Relaxed structures: BaY2O4

In BaY2O4, one O atom in 16 (next to 2 Y) was replaced by F or Cl. All runs used one cell of 28 atoms, in which the atoms and the lattice relaxed.

BaY2O4 (Cmcm), relaxed in vdW-DF3-opt2 (Quantum ESPRESSO):
{"group": "Cmcm", "cell": {"a": 3.428, "b": 11.296, "c": 11.398}, "sites": [["Ba", "4c", 0, 0.1127, 0.75], ["O", "4a", 0, 0, 0], ["O", "4c", 0, 0.4392, 0.75], ["O", "8f", 0, 0.261, 0.1025], ["Y", "8f", 0, 0.3658, 0.5706]]}

BaY2O4 (Cmcm), relaxed in r2SCAN+D3(BJ)-ATM (our DFT code):
{"group": "Cmcm", "cell": {"a": 3.421, "b": 11.283, "c": 11.383}, "sites": [["Ba", "4c", 0, 0.1127, 0.75], ["O", "4a", 0, 0, 0], ["O", "4c", 0, 0.4401, 0.75], ["O", "8f", 0, 0.2611, 0.1024], ["Y", "8f", 0, 0.3657, 0.5708]]}

F substituting for O (next to 2 Y) in BaY2O4 (Cmcm), 1 in 16, relaxed in r2SCAN (our DFT code):
28
Lattice="-1.7101 5.6588 0 6.8427 0.0008 0 -3.4214 -0.0004 -11.4345" pbc="T T T"
O -0.017 0.001 -11.422
O -5.115 5.652 -11.425
Y -3.422 4.11 -10.776
Y 0 4.161 -10.636
O -1.731 2.698 -10.255
O 1.733 2.698 -10.24
Ba 3.405 1.336 -8.576
Ba 0.021 1.351 -8.576
F -3.414 4.907 -8.576
O -0.005 4.995 -8.576
O -1.731 2.698 -6.896
O 1.733 2.698 -6.912
Y 0 4.161 -6.516
Y 3.421 4.111 -6.376
O -0.017 0.001 -5.73
O 1.728 5.653 -5.727
Y -1.697 1.503 -4.905
Y 1.697 1.493 -4.91
O 0.005 2.973 -4.559
O 3.416 2.974 -4.53
O 1.71 0.689 -2.864
O 5.132 0.689 -2.854
Ba -1.711 4.367 -2.851
Ba 1.71 4.368 -2.866
O -0.005 2.973 -1.187
O 3.427 2.973 -1.159
Y 1.724 1.503 -0.813
Y 5.119 1.494 -0.808

F substituting for O (next to 2 Y) in BaY2O4 (Cmcm), 1 in 16, relaxed in PBEsol (our DFT code):
28
Lattice="-1.6962 5.6166 0 6.7872 0.0008 0 -3.3936 -0.0004 -11.3373" pbc="T T T"
O -0.015 0.001 -11.325
O -5.075 5.61 -11.329
Y -3.394 4.082 -10.685
Y 0 4.133 -10.548
O -1.717 2.675 -10.161
O 1.719 2.675 -10.145
Ba 0.022 1.342 -8.503
Ba 3.376 1.327 -8.503
F -3.386 4.884 -8.503
O -0.005 4.971 -8.503
O 1.719 2.675 -6.861
O -1.717 2.675 -6.845
Y 0 4.133 -6.458
Y 3.394 4.082 -6.321
O -0.015 0.001 -5.681
O 1.713 5.611 -5.677
Y -1.684 1.489 -4.865
Y 1.684 1.48 -4.87
O 0.005 2.953 -4.513
O 3.389 2.953 -4.484
O 1.696 0.67 -2.839
O 5.09 0.67 -2.83
Ba -1.698 4.334 -2.827
Ba 1.696 4.335 -2.842
O -0.005 2.953 -1.184
O 3.399 2.953 -1.156
Y 1.71 1.49 -0.803
Y 5.077 1.48 -0.798

F substituting for O (next to 2 Y) in BaY2O4 (Cmcm), 1 in 16, relaxed in vdW-DF3-opt2 (Quantum ESPRESSO):
28
Lattice="-1.7098 5.6507 0 6.8421 0.0009 0 -3.421 -0.0004 -11.4173" pbc="T T T"
O -0.016 0.001 -11.404
O -5.115 5.645 -11.407
Y -3.421 4.105 -10.76
Y 0 4.156 -10.623
O -1.731 2.695 -10.237
O 1.733 2.695 -10.221
Ba 0.019 1.347 -8.563
Ba 3.406 1.329 -8.563
F -3.413 4.893 -8.563
O -0.006 4.976 -8.563
O -1.731 2.695 -6.889
O 1.733 2.695 -6.904
Y 0 4.156 -6.503
Y 3.421 4.106 -6.366
O -0.016 0.001 -5.722
O 1.727 5.646 -5.719
Y -1.697 1.5 -4.901
Y 1.697 1.491 -4.906
O 0.005 2.969 -4.548
O 3.416 2.969 -4.52
O 1.71 0.697 -2.859
Ba 1.71 4.361 -2.861
O 5.131 0.698 -2.85
Ba -1.711 4.361 -2.848
O -0.005 2.969 -1.189
O 3.426 2.969 -1.16
Y 1.724 1.5 -0.808
Y 5.118 1.491 -0.803

F substituting for O (next to 2 Y) in BaY2O4 (Cmcm), 1 in 16, relaxed in r2SCAN+D3(BJ)-ATM (our DFT code):
28
Lattice="-1.7059 5.6456 0 6.8263 0.0008 0 -3.4132 -0.0004 -11.4037" pbc="T T T"
O -0.016 0.001 -11.389
O -5.103 5.64 -11.393
Y -3.413 4.102 -10.745
Y 0 4.152 -10.607
O -1.727 2.691 -10.225
O 1.729 2.691 -10.21
Ba 0.021 1.347 -8.553
Ba 3.397 1.333 -8.553
F -3.406 4.895 -8.553
O -0.005 4.983 -8.553
O -1.727 2.691 -6.881
O 1.729 2.691 -6.896
Y 0 4.152 -6.498
Y 3.413 4.103 -6.36
O -0.016 0.001 -5.716
O 1.723 5.641 -5.713
Y -1.693 1.499 -4.892
Y 1.694 1.489 -4.897
O 0.005 2.968 -4.544
O 3.408 2.968 -4.516
O 1.706 0.686 -2.856
Ba 1.706 4.356 -2.858
O 5.119 0.686 -2.846
Ba -1.707 4.356 -2.844
O -0.005 2.968 -1.186
O 3.418 2.968 -1.158
Y 1.72 1.499 -0.81
Y 5.107 1.489 -0.805

F substituting for O (next to 2 Y) in BaY2O4 (Cmcm), 1 in 16, relaxed in HSE06 (our DFT code):
28
Lattice="-1.7091 5.648 0 6.8318 -0.0014 0 -3.4159 0.0007 -11.4061" pbc="T T T"
O -0.017 0 -11.396
O -5.107 5.641 -11.398
Y -3.417 4.099 -10.753
Y -0.001 4.151 -10.608
O -1.73 2.695 -10.233
O 1.729 2.693 -10.218
Ba 0.024 1.344 -8.555
Ba 3.397 1.331 -8.555
F -3.411 4.907 -8.555
O -0.006 4.992 -8.555
O -1.73 2.695 -6.876
O 1.729 2.693 -6.891
Y -0.001 4.151 -6.501
Y 3.414 4.098 -6.357
O -0.017 0 -5.713
O 1.725 5.64 -5.711
Y -1.695 1.502 -4.892
Y 1.693 1.491 -4.895
O 0.005 2.964 -4.551
O 3.41 2.963 -4.52
O 1.707 0.68 -2.856
Ba 1.706 4.368 -2.86
O 5.123 0.679 -2.847
Ba -1.71 4.368 -2.843
O -0.006 2.964 -1.183
O 3.421 2.963 -1.152
Y 1.721 1.501 -0.812
Y 5.109 1.491 -0.808

Cl substituting for O (next to 2 Y) in BaY2O4 (Cmcm), 1 in 16, relaxed in r2SCAN (our DFT code):
28
Lattice="-1.7103 5.6804 0 6.8359 -0.0015 0 -3.418 0.0008 -11.7729" pbc="T T T"
Y -3.422 4.105 -11.352
Y 0 4.202 -10.973
O -1.732 2.718 -10.652
O 1.729 2.714 -10.653
Ba 0.081 1.511 -8.83
Ba 3.375 1.576 -8.83
Cl -3.439 4.852 -8.83
O -0.01 5.032 -8.83
O -1.732 2.718 -7.008
O 1.729 2.714 -7.007
Y 0 4.202 -6.687
Y 3.414 4.103 -6.307
O -1.719 5.648 -5.765
O 1.717 5.64 -5.758
Y -1.677 1.499 -5.002
Y 1.68 1.467 -4.992
O 0.005 2.986 -4.688
O 3.414 2.917 -4.55
Ba 1.702 4.379 -2.961
O 1.708 0.679 -2.938
O 5.125 0.679 -2.948
Ba -1.716 4.38 -2.926
O -0.004 2.918 -1.336
O 3.423 2.985 -1.198
Y 1.741 1.498 -0.885
Y 5.098 1.466 -0.894
O -1.701 5.64 -0.128
O 1.699 5.647 -0.122

Cl substituting for O (next to 2 Y) in BaY2O4 (Cmcm), 1 in 16, relaxed in PBEsol (our DFT code):
28
Lattice="-1.696 5.6371 0 6.7779 -0.0019 0 -3.3889 0.0009 -11.6679" pbc="T T T"
Y -3.392 4.077 -11.251
Y 0 4.172 -10.874
O -1.718 2.695 -10.547
O 1.714 2.691 -10.547
Ba 0.082 1.489 -8.751
Ba 3.348 1.569 -8.751
Cl -3.416 4.818 -8.751
O -0.012 5.011 -8.751
O -1.718 2.695 -6.955
O 1.714 2.691 -6.955
Y 0 4.172 -6.627
Y 3.385 4.075 -6.251
O -1.703 5.607 -5.717
O 1.701 5.597 -5.706
Y -1.663 1.486 -4.96
Y 1.667 1.454 -4.951
O 0.005 2.968 -4.642
O 3.385 2.895 -4.501
O 1.693 0.662 -2.912
O 5.082 0.662 -2.922
Ba -1.702 4.346 -2.899
Ba 1.687 4.345 -2.935
O -0.004 2.896 -1.333
O 3.394 2.967 -1.192
Y 1.726 1.485 -0.873
Y 5.056 1.453 -0.882
O -1.688 5.598 -0.128
O 1.686 5.606 -0.117

Cl substituting for O (next to 2 Y) in BaY2O4 (Cmcm), 1 in 16, relaxed in vdW-DF3-opt2 (Quantum ESPRESSO):
28
Lattice="-1.7095 5.6701 0 6.8335 -0.0014 0 -3.4167 0.0007 -11.7473" pbc="T T T"
Y -3.421 4.099 -11.325
Y 0 4.197 -10.95
O -1.731 2.711 -10.622
O 1.729 2.71 -10.626
Ba 0.073 1.503 -8.81
Ba 3.375 1.559 -8.81
Cl -3.435 4.83 -8.81
O -0.008 5.012 -8.81
O -1.731 2.711 -6.999
O 1.729 2.71 -6.995
Y 0 4.197 -6.671
Y 3.413 4.098 -6.296
O -1.717 5.64 -5.76
O 1.715 5.633 -5.753
Y -1.677 1.496 -4.997
Y 1.68 1.465 -4.988
O 0.004 2.984 -4.676
O 3.413 2.912 -4.536
Ba 1.702 4.369 -2.953
O 1.707 0.689 -2.932
O 5.124 0.688 -2.942
Ba -1.714 4.37 -2.921
O -0.004 2.912 -1.337
O 3.421 2.984 -1.198
Y 1.74 1.495 -0.877
Y 5.097 1.465 -0.886
O -1.702 5.633 -0.12
O 1.7 5.64 -0.114

Cl substituting for O (next to 2 Y) in BaY2O4 (Cmcm), 1 in 16, relaxed in r2SCAN+D3(BJ)-ATM (our DFT code):
28
Lattice="-1.7059 5.6668 0 6.8183 -0.0016 0 -3.4092 0.0008 -11.738" pbc="T T T"
Y -3.413 4.096 -11.318
Y 0 4.194 -10.939
O -1.728 2.709 -10.616
O 1.725 2.706 -10.619
Ba 0.079 1.509 -8.804
Ba 3.366 1.569 -8.804
Cl -3.428 4.839 -8.804
O -0.01 5.02 -8.804
O -1.728 2.709 -6.991
O 1.725 2.706 -6.988
Y 0 4.194 -6.668
Y 3.405 4.094 -6.289
O -1.714 5.636 -5.752
O 1.712 5.628 -5.745
Y -1.673 1.495 -4.989
Y 1.676 1.463 -4.979
O 0.005 2.982 -4.673
O 3.405 2.911 -4.534
Ba 1.698 4.366 -2.951
O 1.703 0.676 -2.929
O 5.112 0.676 -2.94
Ba -1.711 4.366 -2.918
O -0.004 2.911 -1.336
O 3.414 2.982 -1.196
Y 1.736 1.494 -0.88
Y 5.085 1.462 -0.89
O -1.697 5.629 -0.124
O 1.695 5.635 -0.117

Cl substituting for O (next to 2 Y) in BaY2O4 (Cmcm), 1 in 16, relaxed in HSE06 (our DFT code):
28
Lattice="-1.7089 5.67 0 6.8261 -0.0029 0 -3.4131 0.0014 -11.74" pbc="T T T"
Y -3.418 4.095 -11.321
Y 0 4.191 -10.941
O -1.73 2.719 -10.624
O 1.726 2.712 -10.623
Ba 0.087 1.493 -8.805
Ba 3.37 1.576 -8.805
Cl -3.441 4.855 -8.805
O -0.012 5.034 -8.805
O -1.73 2.719 -6.986
O 1.726 2.712 -6.987
Y 0 4.191 -6.669
Y 3.408 4.092 -6.289
O -1.717 5.637 -5.75
O 1.712 5.624 -5.74
Y -1.674 1.499 -4.985
Y 1.678 1.465 -4.975
O 0.005 2.974 -4.679
O 3.408 2.907 -4.541
Ba 1.698 4.381 -2.955
O 1.705 0.671 -2.929
O 5.118 0.67 -2.941
Ba -1.715 4.382 -2.915
O -0.005 2.908 -1.329
O 3.418 2.973 -1.191
Y 1.739 1.498 -0.885
Y 5.091 1.464 -0.895
O -1.701 5.626 -0.13
O 1.696 5.636 -0.12
